Computed properties of AlB4N5 (R3m)

The starting structure is that of BN (F-43m), with 1/5 of the B replaced by Al in one ordered arrangement.

Structure relaxed by PBE in the program VASP. Relaxed separately: the machine-learned potential PET-OMat-S.

Computing times, on virtual CPUs of a shared server
Method | k-points | One run
PBE (VASP) | 10×10×10 | 2.3 min on 1 CPU
TPSS (VASP) | 10×10×10 | 5.7 min on 1 CPU
PET-OMat-S | n/a | under 1 s on 1 CPU
One run is the wall time to compute the 10-atom cell from scratch, at fixed geometry with those k-points, plus any analysis of its bands, orbitals and charges, which differs between methods.

The crystal is trigonal (R3m). Its primitive cell in extended XYZ format, in Å:
10
Lattice="1.3405 2.3218 0 -1.3405 2.3218 0 0 -1.5478 11.0104" pbc="T T T"
B 0 1.548 8.65
B 0 0 6.568
B 0 3.096 4.49
B 0 1.548 2.41
N 0 1.548 10.181
N 0 0 8.118
N 0 3.096 6.041
N 0 1.548 3.964
N 0 0 1.889
Al 0 3.096 10.999

Al has 4 N at 1.75 to 1.90 Å; B has 4 N at 1.53 to 1.64 Å.

At 0 K, PET-OMat-S finds no imaginary vibration at the zone centre.

Formation energy (eV/atom): PBE gives −0.998, PET-OMat-S gives −1.056
Bulk modulus (GPa): PET-OMat-S gives 306